Relaxed structures: Au2ZnGeTe4

In Au2ZnGeTe4, every Ge atom was replaced by Si or Sn. Each began in the structure of Au2ZnGeTe4, and the atoms and the lattice relaxed within its symmetry.

Au2ZnGeTe4 (I-4), relaxed in LDA (VASP):
{"group": "I-4", "cell": {"a": 6.14, "c": 12.13}, "sites": [["Au", "2a", 0, 0, 0], ["Au", "2d", 0, 0.5, 0.75], ["Ge", "2c", 0, 0.5, 0.25], ["Te", "8g", 0.2425, 0.2487, 0.3767], ["Zn", "2b", 0, 0, 0.5]]}

Au2ZnGeTe4 (I-4), relaxed in B3PW91 (VASP):
{"group": "I-4", "cell": {"a": 6.27, "c": 12.302}, "sites": [["Au", "2a", 0, 0, 0], ["Au", "2d", 0, 0.5, 0.75], ["Ge", "2c", 0, 0.5, 0.25], ["Te", "8g", 0.2385, 0.2533, 0.3749], ["Zn", "2b", 0, 0, 0.5]]}

Au2ZnSiTe4 (I-4), relaxed in LDA (VASP):
{"group": "I-4", "cell": {"a": 6.109, "c": 11.988}, "sites": [["Au", "2a", 0, 0, 0], ["Au", "2d", 0, 0.5, 0.75], ["Si", "2c", 0, 0.5, 0.25], ["Te", "8g", 0.2358, 0.2548, 0.374], ["Zn", "2b", 0, 0, 0.5]]}

Au2ZnSiTe4 (I-4), relaxed in optPBE-vdW (VASP):
{"group": "I-4", "cell": {"a": 6.319, "c": 12.275}, "sites": [["Au", "2a", 0, 0, 0], ["Au", "2d", 0, 0.5, 0.75], ["Si", "2c", 0, 0.5, 0.25], ["Te", "8g", 0.2329, 0.2583, 0.3728], ["Zn", "2b", 0, 0, 0.5]]}

Au2ZnSiTe4 (I-4), relaxed in B3PW91 (VASP):
{"group": "I-4", "cell": {"a": 6.237, "c": 12.153}, "sites": [["Au", "2a", 0, 0, 0], ["Au", "2d", 0, 0.5, 0.75], ["Si", "2c", 0, 0.5, 0.25], ["Te", "8g", 0.2314, 0.2596, 0.3722], ["Zn", "2b", 0, 0, 0.5]]}

Au2ZnSnTe4 (I-4), relaxed in r2SCAN (our DFT code):
{"group": "I-4", "cell": {"a": 6.338, "c": 12.545}, "sites": [["Au", "2a", 0, 0, 0], ["Au", "2d", 0, 0.5, 0.75], ["Sn", "2c", 0, 0.5, 0.25], ["Te", "8g", 0.2396, 0.7495, 0.6194], ["Zn", "2b", 0, 0, 0.5]]}

Au2ZnSnTe4 (I-4), relaxed in PBEsol (our DFT code):
{"group": "I-4", "cell": {"a": 6.281, "c": 12.486}, "sites": [["Au", "2a", 0, 0, 0], ["Au", "2d", 0, 0.5, 0.75], ["Sn", "2c", 0, 0.5, 0.25], ["Te", "8g", 0.2379, 0.7464, 0.6187], ["Zn", "2b", 0, 0, 0.5]]}

Au2ZnSnTe4 (I-4), relaxed in LDA (VASP):
{"group": "I-4", "cell": {"a": 6.229, "c": 12.386}, "sites": [["Au", "2a", 0, 0, 0], ["Au", "2d", 0, 0.5, 0.75], ["Sn", "2c", 0, 0.5, 0.25], ["Te", "8g", 0.2372, 0.7465, 0.6184], ["Zn", "2b", 0, 0, 0.5]]}

Au2ZnSnTe4 (I-4), relaxed in optPBE-vdW (VASP):
{"group": "I-4", "cell": {"a": 6.436, "c": 12.768}, "sites": [["Au", "2a", 0, 0, 0], ["Au", "2d", 0, 0.5, 0.75], ["Sn", "2c", 0, 0.5, 0.25], ["Te", "8g", 0.2391, 0.7481, 0.6192], ["Zn", "2b", 0, 0, 0.5]]}

Au2ZnSnTe4 (I-4), relaxed in B3PW91 (VASP):
{"group": "I-4", "cell": {"a": 6.362, "c": 12.586}, "sites": [["Au", "2a", 0, 0, 0], ["Au", "2d", 0, 0.5, 0.75], ["Sn", "2c", 0, 0.5, 0.25], ["Te", "8g", 0.2417, 0.7507, 0.6203], ["Zn", "2b", 0, 0, 0.5]]}

Au2ZnSnTe4 (I-4), relaxed in HSE06 (VASP):
{"group": "I-4", "cell": {"a": 6.325, "c": 12.577}, "sites": [["Au", "2a", 0, 0, 0], ["Au", "2d", 0, 0.5, 0.75], ["Sn", "2c", 0, 0.5, 0.25], ["Te", "8g", 0.2423, 0.7512, 0.6205], ["Zn", "2b", 0, 0, 0.5]]}

Au2ZnSnTe4 (I-4), held on the lattice of Au2ZnGeTe4, relaxed in r2SCAN (our DFT code):
{"group": "I-4", "cell": {"a": 6.247, "c": 12.262}, "sites": [["Au", "2a", 0, 0, 0], ["Au", "2d", 0, 0.5, 0.75], ["Sn", "2c", 0, 0.5, 0.25], ["Te", "8g", 0.2386, 0.7503, 0.6189], ["Zn", "2b", 0, 0, 0.5]]}

Au2ZnSnTe4 (I-4), held on the lattice of Au2ZnGeTe4, relaxed in PBEsol (our DFT code):
{"group": "I-4", "cell": {"a": 6.191, "c": 12.223}, "sites": [["Au", "2a", 0, 0, 0], ["Au", "2d", 0, 0.5, 0.75], ["Sn", "2c", 0, 0.5, 0.25], ["Te", "8g", 0.237, 0.7477, 0.6182], ["Zn", "2b", 0, 0, 0.5]]}

Au2ZnSnTe4 (I-4), held on the lattice of Au2ZnGeTe4, relaxed in LDA (VASP):
{"group": "I-4", "cell": {"a": 6.14, "c": 12.128}, "sites": [["Au", "2a", 0, 0, 0], ["Au", "2d", 0, 0.5, 0.75], ["Sn", "2c", 0, 0.5, 0.25], ["Te", "8g", 0.2364, 0.7479, 0.618], ["Zn", "2b", 0, 0, 0.5]]}

Au2ZnSnTe4 (I-4), held on the lattice of Au2ZnGeTe4, relaxed in optPBE-vdW (VASP):
{"group": "I-4", "cell": {"a": 6.348, "c": 12.482}, "sites": [["Au", "2a", 0, 0, 0], ["Au", "2d", 0, 0.5, 0.75], ["Sn", "2c", 0, 0.5, 0.25], ["Te", "8g", 0.2382, 0.749, 0.6187], ["Zn", "2b", 0, 0, 0.5]]}

Au2ZnSnTe4 (I-4), held on the lattice of Au2ZnGeTe4, relaxed in B3PW91 (VASP):
{"group": "I-4", "cell": {"a": 6.271, "c": 12.305}, "sites": [["Au", "2a", 0, 0, 0], ["Au", "2d", 0, 0.5, 0.75], ["Sn", "2c", 0, 0.5, 0.25], ["Te", "8g", 0.2405, 0.7511, 0.6197], ["Zn", "2b", 0, 0, 0.5]]}

Au2ZnSnTe4 (I-4), held on the lattice of Au2ZnGeTe4, relaxed in HSE06 (VASP):
{"group": "I-4", "cell": {"a": 6.235, "c": 12.284}, "sites": [["Au", "2a", 0, 0, 0], ["Au", "2d", 0, 0.5, 0.75], ["Sn", "2c", 0, 0.5, 0.25], ["Te", "8g", 0.2411, 0.7515, 0.6199], ["Zn", "2b", 0, 0, 0.5]]}
